Relaxed structures: Cu2PbTe3

In Cu2PbTe3, a fraction x of the Cu atoms was replaced by Ag. Every composition used one cell of 12 atoms with 4 of these sites, and the atoms and the lattice relaxed.

Cu2PbTe3 (Cm), relaxed in PBEsol:
{"group": "Cm", "cell": {"a": 7.479, "b": 13.166, "c": 4.31, "beta": 125.13}, "sites": [["Cu", "4b", 0.0042, 0.3281, 0.0037], ["Pb", "2a", 0.026, 0, 0.0265], ["Te", "2a", 0.1941, 0.5, 0.1951], ["Te", "4b", 0.2884, 0.1885, 0.2882]]}

CuAgPbTe3 (P1), relaxed in PBEsol:
12
Lattice="4.4234 0.0207 -6.2764 4.4259 -0.0178 6.2782 2.2108 -6.7254 3.1596" pbc="T T T"
Te 4.422 -2.51 -1.607
Cu 4.422 -4.437 0.021
Cu 8.847 -4.436 0.022
Te 2.209 -4.327 1.264
Te 6.634 -4.326 1.265
Pb 6.638 -6.698 2.994
Ag 2.211 -2.302 3.096
Ag 6.636 -2.3 3.097
Te 4.424 -2.53 4.671
Te 4.426 -6.616 4.958
Te 8.851 -6.615 4.959
Pb 6.64 -6.717 9.272

CuAgPbTe3 (P1), relaxed in r2SCAN:
12
Lattice="4.4836 0.0158 -6.3381 4.4928 -0.0134 6.3446 2.2446 -6.7819 3.1879" pbc="T T T"
Te 4.485 -2.511 -1.599
Cu 4.488 -4.478 0.024
Cu 8.976 -4.477 0.027
Te 2.242 -4.396 1.281
Te 6.73 -4.395 1.284
Pb 6.735 -6.755 3.024
Ag 2.246 -2.321 3.128
Ag 6.734 -2.32 3.131
Te 4.489 -2.526 4.743
Te 4.49 -6.657 4.969
Te 8.978 -6.655 4.972
Pb 6.74 -6.77 9.366

CuAg3Pb2Te6 (P1), relaxed in r2SCAN:
12
Lattice="4.6068 0.0088 -6.3307 4.6187 -0.0053 6.3394 2.3068 -6.8516 3.1773" pbc="T T T"
Ag 6.885 -2.347 -3.171
Te 4.609 -2.578 -1.624
Pb 4.62 -0.032 -0.164
Cu 4.622 -4.563 -0.004
Ag 9.209 -4.487 0.074
Te 2.437 -4.439 1.338
Te 6.779 -4.456 1.377
Ag 6.952 -2.308 3.15
Te 4.613 -2.373 4.631
Te 4.604 -6.84 4.866
Te 9.244 -6.722 4.932
Pb 6.929 -6.8 9.356

Ag2PbTe3 (Cm), relaxed in PBEsol:
{"group": "Cm", "cell": {"a": 7.828, "b": 13.686, "c": 4.631, "beta": 126.15}, "sites": [["Ag", "4b", 0.001, 0.3314, 0.0015], ["Pb", "2a", 0.4746, 0.5, 0.9747], ["Te", "2a", 0.2674, 0, 0.7667], ["Te", "4b", 0.2254, 0.3223, 0.7252]]}

Ag2PbTe3 (Cm), relaxed in r2SCAN:
{"group": "Cm", "cell": {"a": 7.941, "b": 13.814, "c": 4.694, "beta": 126.18}, "sites": [["Ag", "4b", 0.002, 0.3314, 0.0021], ["Pb", "2a", 0.4741, 0.5, 0.9743], ["Te", "2a", 0.2598, 0, 0.7597], ["Te", "4b", 0.2284, 0.3246, 0.7283]]}
